Relaxed structures: BiSF

One point defect at a time was put into BiSF: F vacancy; S interstitial. The perfect cell has 24 atoms. Its lattice was held, and the atoms relaxed.

BiSF (P63mc), relaxed in r2SCAN:
{"group": "P6_3mc", "cell": {"a": 4.043, "c": 9.227}, "sites": [["Bi", "2b", "1/3", "2/3", 0.9994], ["F", "2a", 0, 0, 0.4146], ["S", "2b", "1/3", "2/3", 0.6567]]}

BiSF (P63mc), relaxed in PBEsol:
{"group": "P6_3mc", "cell": {"a": 4.032, "c": 9.043}, "sites": [["Bi", "2b", "1/3", "2/3", 0.999], ["F", "2a", 0, 0, 0.4125], ["S", "2b", "1/3", "2/3", 0.6592]]}

A neutral F vacancy in BiSF (P63mc), 24-atom cell, spin-polarized, relaxed in r2SCAN:
{"group": "P3m1", "cell": {"a": 8.086, "c": 9.227}, "sites": [["Bi", "1a", 0, 0, 0.0078], ["Bi", "1c", "2/3", "1/3", 0.5057], ["Bi", "3d", 0.0098, 0.5049, 0.9966], ["Bi", "3d", 0.167, 0.334, 0.5002], ["F", "1b", "1/3", "2/3", 0.5846], ["F", "3d", 0.3274, 0.1637, 0.0833], ["F", "3d", 0.3339, 0.1669, 0.5874], ["S", "1a", 0, 0, 0.3406], ["S", "1c", "2/3", "1/3", 0.8475], ["S", "3d", 0.0002, 0.5001, 0.3453], ["S", "3d", 0.1688, 0.3376, 0.8407]]}

A neutral F vacancy in BiSF (P63mc), 24-atom cell, spin-polarized, relaxed in PBEsol (doubtful):
{"group": "P3m1", "cell": {"a": 8.064, "c": 9.043}, "sites": [["Bi", "1b", "1/3", "2/3", 0.5075], ["Bi", "1c", "2/3", "1/3", 0.0049], ["Bi", "3d", 0.1633, 0.3266, 0.9997], ["Bi", "3d", 0.3329, 0.1665, 0.4996], ["F", "1a", 0, 0, 0.586], ["F", "3d", 0.5001, 0.0003, 0.589], ["F", "3d", 0.5016, 0.0033, 0.0857], ["S", "1b", "1/3", "2/3", 0.8444], ["S", "1c", "2/3", "1/3", 0.3371], ["S", "3d", 0.1665, 0.333, 0.3415], ["S", "3d", 0.3278, 0.1639, 0.8402]]}

A neutral S interstitial in BiSF (P63mc), 24-atom cell, relaxed in r2SCAN (doubtful: the cells may differ in a second way, such as a distortion that only some of them made, so their differences needn't come from the stated change):
25
Lattice="8.0858 0 0 -4.0429 7.0025 0 0 0 9.227" pbc="T T T"
Bi -2.021 4.759 0.024
Bi 2.021 4.969 0.127
Bi -0.027 1.458 0.302
Bi 4.07 1.458 0.302
F -0.106 6.076 0.661
F 4.149 6.076 0.661
F 2.021 2.545 0.959
F 6.064 2.57 1.013
S 0.047 3.391 3.125
S 3.996 3.391 3.125
S 2.021 6.792 3.052
S -2.021 6.923 3.172
Bi 6.064 2.181 4.459
Bi 2.021 2.284 4.61
Bi -0.015 5.757 4.615
Bi 4.058 5.757 4.615
F -2.021 4.354 5.225
F -0.046 1.042 5.334
F 4.089 1.042 5.334
F 2.021 4.612 5.442
S -2.021 6.19 7.001
S 2.021 1.057 7.764
S 6.064 0.291 7.983
S 0.018 3.611 7.952
S 4.025 3.611 7.952

A neutral S interstitial in BiSF (P63mc), 24-atom cell, relaxed in PBEsol (doubtful: the cells may differ in a second way, such as a distortion that only some of them made, so their differences needn't come from the stated change):
25
Lattice="8.0641 0 0 -4.0321 6.9837 0 0 0 9.0434" pbc="T T T"
Bi -2.016 4.71 0.051
Bi 2.016 4.936 0.209
Bi -0.03 1.434 0.301
Bi 4.062 1.434 0.301
F -0.135 6.052 0.666
F 4.167 6.052 0.666
F 2.016 2.495 0.966
F 6.048 2.53 1.092
S 2.016 6.711 2.927
S 0.096 3.457 3.004
S 3.936 3.457 3.004
S -2.016 6.915 3.116
Bi 6.048 2.2 4.203
Bi 2.016 2.295 4.533
Bi -0.01 5.753 4.546
Bi 4.042 5.753 4.546
F -0.091 1.096 5.207
F 4.123 1.096 5.207
F -2.016 4.289 5.162
F 2.016 4.614 5.385
S -2.016 6.152 6.837
S 2.016 1.064 7.566
S 6.048 0.262 7.835
S 0.034 3.597 7.797
S 3.998 3.597 7.797
